Relaxed structures: LaNbO4

Biaxial strain was applied to LaNbO4 in the (010) plane. Positive strain is tensile. The atoms and the rest of the lattice relaxed, so that the only stress is the imposed one.

LaNbO4 (C2/c), -2% biaxial strain in the (010) plane, relaxed in r2SCAN:
{"group": "C2/c", "cell": {"a": 7.252, "b": 11.768, "c": 5.135, "beta": 131.51}, "sites": [["La", "4e", 0, 0.1299, 0.75], ["Nb", "4e", 0, 0.3963, 0.25], ["O", "8f", 0.1489, 0.2969, 0.1596], ["O", "8f", 0.2397, 0.4681, 0.6886]]}

LaNbO4 (C2/c), -2% biaxial strain in the (010) plane, relaxed in PBEsol:
{"group": "C2/c", "cell": {"a": 7.101, "b": 11.647, "c": 5.053, "beta": 130.22}, "sites": [["La", "4e", 0, 0.1314, 0.75], ["Nb", "4e", 0, 0.402, 0.25], ["O", "8f", 0.1477, 0.2971, 0.1587], ["O", "8f", 0.2367, 0.4698, 0.7001]]}

LaNbO4 (C2/c), -1% biaxial strain in the (010) plane, relaxed in r2SCAN:
{"group": "C2/c", "cell": {"a": 7.326, "b": 11.661, "c": 5.188, "beta": 131.51}, "sites": [["La", "4e", 0, 0.1293, 0.75], ["Nb", "4e", 0, 0.3947, 0.25], ["O", "8f", 0.1495, 0.2959, 0.1602], ["O", "8f", 0.2391, 0.4672, 0.6841]]}

LaNbO4 (C2/c), +1% biaxial strain in the (010) plane, relaxed in r2SCAN:
{"group": "C2/c", "cell": {"a": 7.474, "b": 11.47, "c": 5.293, "beta": 131.51}, "sites": [["La", "4e", 0, 0.1284, 0.75], ["Nb", "4e", 0, 0.3917, 0.25], ["O", "8f", 0.1493, 0.294, 0.1597], ["O", "8f", 0.2381, 0.4659, 0.6739]]}

LaNbO4 (C2/c), +2% biaxial strain in the (010) plane, relaxed in r2SCAN:
{"group": "C2/c", "cell": {"a": 7.548, "b": 11.383, "c": 5.345, "beta": 131.51}, "sites": [["La", "4e", 0, 0.128, 0.75], ["Nb", "4e", 0, 0.3903, 0.25], ["O", "8f", 0.1484, 0.293, 0.1586], ["O", "8f", 0.2377, 0.4655, 0.6684]]}

LaNbO4 (C2/c), +2% biaxial strain in the (010) plane, relaxed in PBEsol:
{"group": "C2/c", "cell": {"a": 7.391, "b": 11.228, "c": 5.259, "beta": 130.22}, "sites": [["La", "4e", 0, 0.1297, 0.75], ["Nb", "4e", 0, 0.3973, 0.25], ["O", "8f", 0.1482, 0.2937, 0.16], ["O", "8f", 0.2342, 0.4675, 0.6834]]}

LaNbO4 (C2/c), +2% biaxial strain in the (010) plane, other dimensions held, relaxed in r2SCAN:
{"group": "C2/c", "cell": {"a": 7.548, "b": 11.563, "c": 5.345, "beta": 131.51}, "sites": [["La", "4e", 0, 0.1278, 0.75], ["Nb", "4e", 0, 0.3897, 0.25], ["O", "8f", 0.1473, 0.2943, 0.1556], ["O", "8f", 0.2394, 0.4645, 0.6655]]}

LaNbO4 (C2/c), +2% biaxial strain in the (010) plane, other dimensions held, relaxed in PBEsol:
{"group": "C2/c", "cell": {"a": 7.391, "b": 11.421, "c": 5.259, "beta": 130.22}, "sites": [["La", "4e", 0, 0.1295, 0.75], ["Nb", "4e", 0, 0.3972, 0.25], ["O", "8f", 0.1471, 0.2956, 0.1573], ["O", "8f", 0.236, 0.4669, 0.6811]]}
